Crystal record: SrCu3Ge4O12 (Im-3)

This crystal was built from SrCu3Sn4O12 (Im-3) by replacing Sn by Ge.

Method
r2SCAN: meta-GGA DFT (VASP), gave the structure
HSE06: hybrid DFT (VASP), at the r2SCAN geometry
PBEsol: plane-wave DFT (VASP), relaxed for itself
MACE-MPA-0: machine-learned potential, relaxed for itself

Computing times, on virtual CPUs of a shared Intel Xeon server
Method | k-points | One run
r2SCAN (VASP) | 4×4×4 | not given
PBEsol (VASP) | 4×4×4 | not given
revTPSS (VASP) | 4×4×4 | not given
B3PW91 (VASP) | 2×2×2 | not given
HSE06 (VASP) | 3×3×3 | not given
MACE-MPA-0 | n/a | under 1 s on 1 CPU
PBEsol+DMFT (w2dynamics) | 6×6×6 | 12 min on 8 CPUs
One run is the wall time to compute the 20-atom cell from scratch, at fixed geometry with those k-points, plus any analysis of its bands, orbitals and charges, which differs between methods. Semilocal runs correct the energies, forces and stresses of HSE06 (VASP) for a coarse k-mesh, and a single run's time leaves them out. DMFT's k-points and times are for primitive cells, which can have fewer atoms, and one run covers its bands and all the iterations of its loop.

The HSE06 k-mesh is coarse, which can put its gap about 0.05 eV off. Bulk SrCu3Ge4O12 was computed with parallel spins. At its relaxed geometry under PBEsol, one antiparallel start ends within 15 meV per magnetic atom, so the true order is left open.

Structure
{"space_group": "Im-3 (No. 204)", "abc_angstrom": [7.272, 7.272, 7.272], "angles": [90, 90, 90], "sites": [["O", "24g", 0, 0.3035, 0.187], ["Cu", "6b", 0, 0, 0.5], ["Sr", "2a", 0, 0, 0], ["Ge", "8c", 0.25, 0.25, 0.25]]}

Cu has 4 O at 1.97 Å; Ge has 6 O at 1.91 Å.

Properties
Property | r2SCAN | HSE06 | PBEsol | MACE-MPA-0
Band gap (eV) | 1.82 | 3.64 | 0.90 | n/a
Formation energy (eV/atom) | −1.665 | n/a | −1.533 | −1.541
Spin moment per atom (μB) | 0.15 | 0.15 | 0.15 | n/a
Volume per atom (Å³) | 9.62 | n/a | 9.64 | 10.05
Bulk modulus (GPa) | 228 | n/a | 211 | 179
Shear modulus (GPa) | 137 | n/a | 124 | 105
Debye temperature from elasticity (K) | 710 | n/a | 676 | 627

In r2SCAN the valence edge is mainly O p and Cu d; the conduction edge is mainly Cu d and O p. Dynamical mean-field theory (PBEsol+DMFT in w2dynamics; U = 9.4 eV and J = 0.98 eV on Cu d; a static U of 8 eV on O p) describes the paramagnet at 600 K. Such results depend on U and J, and a gap is typically 0.6 eV off. The paramagnet is an insulator, whose gap is set by a wide band with few states. It has a gap of about 3.2 eV and unscreened d moments of up to 0.9 μB.

Stability
At 0 K, PBEsol finds no imaginary vibration at the zone centre.